Crystal record: TiNbCo2Cu (P42/mnm)

TiNbCo2Cu was derived from Ti2Co2Cu (P4/mbm) by replacing 50% of the Ti by Nb in an ordered pattern, then rearranging the Nb and Ti atoms into a pattern of space group P42/mnm.

Method
The DFT code relaxed the cell in r2SCAN, with the DFT code's soft PAW datasets, plane waves to 500 eV, Gaussian smearing of 0.1 eV. That geometry also served for the hybrid HSE06.

Computing times, on virtual CPUs of a shared AMD EPYC server
Method | k-points | One run
r2SCAN | 6×5×5 | 2.3 min on 1 CPU
r2SCAN+rVV10 | 6×5×5 | 53 s on 2 CPUs
HSE06 | 6×5×5 | 1.9 min on 16 CPUs
HISS | 6×5×5 | 92 s on 16 CPUs
One run is the wall time to compute the 20-atom cell from scratch, at fixed geometry with those k-points, plus any analysis of its bands, orbitals and charges, which differs between methods.

The properties listed below are for a state with no moment on Co. HSE06 tends to make a metal's bands too wide and its moments too large, so a GGA is often nearer to measurement. The density of states is a broadened average over interpolated bands, and can be 20% or more from the value at the Fermi level itself. The k-mesh alone can make changes of about 3% in the density of states, so its trend here is hardly resolved.

Properties
Method | Formation energy (eV/atom) | Volume per atom (Å³) | Density of states within 0.4 eV of E_F (states/eV per atom)
r2SCAN | −0.055 | 13.44 | 0.78
HSE06 | n/a | n/a | 0.55

It has no band gap in r2SCAN, and the states at the Fermi level are mainly Co d, Nb d and Ti d. It has none in HSE06 or HISS either.

Stability
At 0 K, PBEsol in a DFT program finds no imaginary vibration at the zone centre.

Structure
The crystal is tetragonal (P42/mnm). Its primitive cell in POSCAR format:
TiNbCo2Cu
1.0
0 0 5.8277
6.7926 0 0
0 6.7926 0
Nb Ti Co Cu
4 4 8 4
Direct
0 0.1685 0.6731
0 0.8283 0.3329
0.5 0.3283 0.1731
0.5 0.6685 0.8329
0.5 0.1654 0.67
0.5 0.8313 0.3359
0 0.3313 0.17
0 0.6654 0.8359
0.2537 0.3647 0.8693
0.7463 0.3647 0.8693
0.2537 0.632 0.1366
0.7463 0.632 0.1366
0.2463 0.132 0.3693
0.7537 0.132 0.3693
0.2463 0.8647 0.6366
0.7537 0.8647 0.6366
0.25 0.9984 0.003
0.75 0.9984 0.003
0.25 0.4984 0.503
0.75 0.4984 0.503